Orthorhombic Pr2Mn3Ge2 from first principles

The starting structure is that of Ca2Ni3Ge2 (Pmma), with Ca replaced by Pr, and Ni replaced by Mn.

VASP relaxed the atoms and the lattice in PBE, with PBE PAW potentials (Mn_pv, Ge_d, Pr_3), a 520 eV cutoff, Gaussian smearing of 0.1 eV and 3×7×4 k-points along the computed cell's own vectors. The spins are collinear and spin–orbit coupling is left out, so no moment has an orbital part. An atom's moment is the part within a sphere round it, so the atoms' moments needn't add up to the cell's. In a test, such moments on V to Ni lay typically 0.2 to 0.4 μB from measured ordered moments. In a test, a search of spin orders like the one below ended with antiparallel spins for three in four known antiferromagnets, and with parallel ones for seven in eight ferromagnets.

Computing times, on virtual CPUs of a shared Intel Xeon server
Method | k-points | Work | Runs | Total CPU time
PBE (VASP) | 3×7×4 | 1 cell of 14 atoms, relaxed | 7 | 8.8 h
A total includes any relaxation, mostly from another method's geometry, and further runs for band edges, spin states, other properties or references, whose cells and meshes can differ.

The 4f electrons of Pr are frozen in the core, as in Pr³⁺, so no computed moment includes theirs. By Hund's rules the free ion has 3.2 μB, from spin and orbit together, and a crystal's field can lower that. The PBE formation energy is against the pure elements, each relaxed by the same method, and has no fitted corrections. In a test on known compounds, such values lay typically 0.05 eV per atom from measured enthalpies, and over 0.18 in one case of ten. It doesn't show whether the crystal is stable against other compounds.

The crystal is orthorhombic, Pmma (No. 51), with a = 8.959 Å, b = 4.141 Å, c = 7.521 Å. These and the sites are of the conventional cell, and the computed one has 14 atoms.

Element | Site | Position | Spin moment in PBE, without the 4f electrons of Pr (μB)
Mn | 2f | 1/4, 1/2, 0.1866 | 2.27
Mn | 4i | 0.0847, 0, 0.1524 | 2.31
Ge | 2e | 1/4, 0, 0.4070 | −0.06
Ge | 2b | 0, 1/2, 0 | −0.08
Pr | 2e | 3/4, 0, 0.1778 | −0.16
Pr | 2d | 0, 1/2, 1/2 | −0.17

Property | Method and value
Net spin moment of the 14-atom cell, without the 4f electrons of Pr | PBE gives 12.49 μB
Formation energy | PBE gives −0.255 eV/atom
Volume | PBE gives 19.93 Å³ per atom

In PBE the state given has parallel spins, and no gap or one of under 0.1 eV. Its spins started with sizes of 4 μB on Mn. The crystal was first relaxed from a start with parallel spins, and two other patterns of signs were then tried at that geometry. The first state is the one given. The nearest other had antiparallel spins that cancel, and lay 9 meV per atom of Mn above it. So small a difference leaves the true order open. The relaxation kept the symmetry of the atoms and their starting spins. Any distortions of under 0.02 Å were then averaged out.